Relaxed structures: InVP2I2

Biaxial strain was applied to InVP2I2 in the (0001) plane. Positive strain is tensile. Indices refer to the conventional cell of the ordered crystal (P-6m2). The atoms and the rest of the lattice relaxed, so that the only stress is the imposed one.

InVP2I2 (P-6m2), -0.5% biaxial strain in the (0001) plane, relaxed in PBE+D3(BJ) (VASP):
{"group": "P-6m2", "cell": {"a": 3.745, "c": 12.309}, "sites": [["I", "2i", "2/3", "1/3", 0.1758], ["In", "1c", "1/3", "2/3", 0], ["P", "2h", "1/3", "2/3", 0.4105], ["V", "1f", "2/3", "1/3", 0.5]]}

InVP2I2 (P-6m2), +0.5% biaxial strain in the (0001) plane, relaxed in PBE+D3(BJ) (VASP):
{"group": "P-6m2", "cell": {"a": 3.783, "c": 12.282}, "sites": [["I", "2i", "2/3", "1/3", 0.1755], ["In", "1c", "1/3", "2/3", 0], ["P", "2h", "1/3", "2/3", 0.4107], ["V", "1f", "2/3", "1/3", 0.5]]}

InVP2I2 (P-6m2), +1% biaxial strain in the (0001) plane, relaxed in PBE+D3(BJ) (VASP):
{"group": "P-6m2", "cell": {"a": 3.802, "c": 12.267}, "sites": [["I", "2i", "2/3", "1/3", 0.1754], ["In", "1c", "1/3", "2/3", 0], ["P", "2h", "1/3", "2/3", 0.4108], ["V", "1f", "2/3", "1/3", 0.5]]}

InVP2I2 (P-6m2), +1% biaxial strain in the (0001) plane, other dimensions held, relaxed in PBE+D3(BJ) (VASP):
{"group": "P-6m2", "cell": {"a": 3.802, "c": 12.297}, "sites": [["I", "2i", "2/3", "1/3", 0.175], ["In", "1c", "1/3", "2/3", 0], ["P", "2h", "1/3", "2/3", 0.411], ["V", "1f", "2/3", "1/3", 0.5]]}
